EuCuSBr (P4/nmm)

This crystal was built from EuCuSF (P4/nmm) by replacing F by Br.

How was it computed?
The geometry is from PBEsol (VASP, 520 eV cutoff) under symmetry constraints. Single-point runs followed with r2SCAN+SOC (VASP). Values from the machine-learned potential SevenNet-l3i5 follow a separate relaxation.

Computing times, on virtual CPUs of a shared Intel Xeon server
Method | k-points | One run
PBEsol (VASP) | 8×8×4 | 8.1 min on 16 CPUs
r2SCAN (VASP) | 8×8×4 | 5.4 min on 16 CPUs
MS1 (VASP) | 8×8×4 | 13 min on 16 CPUs
r2SCAN+SOC (VASP) | 8×8×4 | 80 min on 16 CPUs
HSE06 (VASP) | 5×5×2 | 23 min on 16 CPUs
SevenNet-l3i5 | n/a | under 1 s on 1 CPU
One run is the wall time to compute the 8-atom cell from scratch, at fixed geometry with those k-points, plus any analysis of its bands, orbitals and charges, which differs between methods.

The cell's proportions changed by 26% as it relaxed. A machine-learned potential finds that this structure, once disturbed, distorts and gains at least 178 meV per atom. The formation energy's elemental references include the Br2 molecule and the S8 molecule. PBEsol: Without U the 4f levels lie too near the Fermi level. r2SCAN+SOC: Without U the 4f levels lie too near the Fermi level; the spins' axis needn't be the easy one; such a functional's orbital moments tend to be too small, by 30 to 50% in metallic Fe and Co and several times over in CoO; the orbital moments and any gap depend on which of an open shell's states the run finds, which needn't be the lowest. The density of states is a broadened average over interpolated bands, and can be 20% or more from the value at the Fermi level itself. The spins were started parallel, and another order may lie lower.

What does the calculation predict?
Method | Formation energy (eV/atom) | Spin moment per atom (μB) | Volume per atom (Å³) | Density of states at E_F (states/eV per atom)
PBEsol | −1.215 | 1.72 | 21.11 | 2.41
r2SCAN+SOC | n/a | 1.73 | n/a | 1.35
SevenNet-l3i5 | −1.150 | n/a | 22.37 | n/a

It has no band gap in PBEsol, and the states at the Fermi level are mainly Eu f.

What is known of its stability?
At 0 K, SevenNet-l3i5 finds it unstable, with imaginary vibration at the zone centre (down to 94i cm⁻¹).

Where are the atoms?
The crystal is tetragonal, P4/nmm (No. 129, origin choice 1), with a = 4.581 Å, c = 8.046 Å. Its sites are Br 2b (0, 0, 1/2); S 2c (0, 1/2, 0.105); Cu 2a (0, 0, 0); Eu 2c (1/2, 0, 0.262).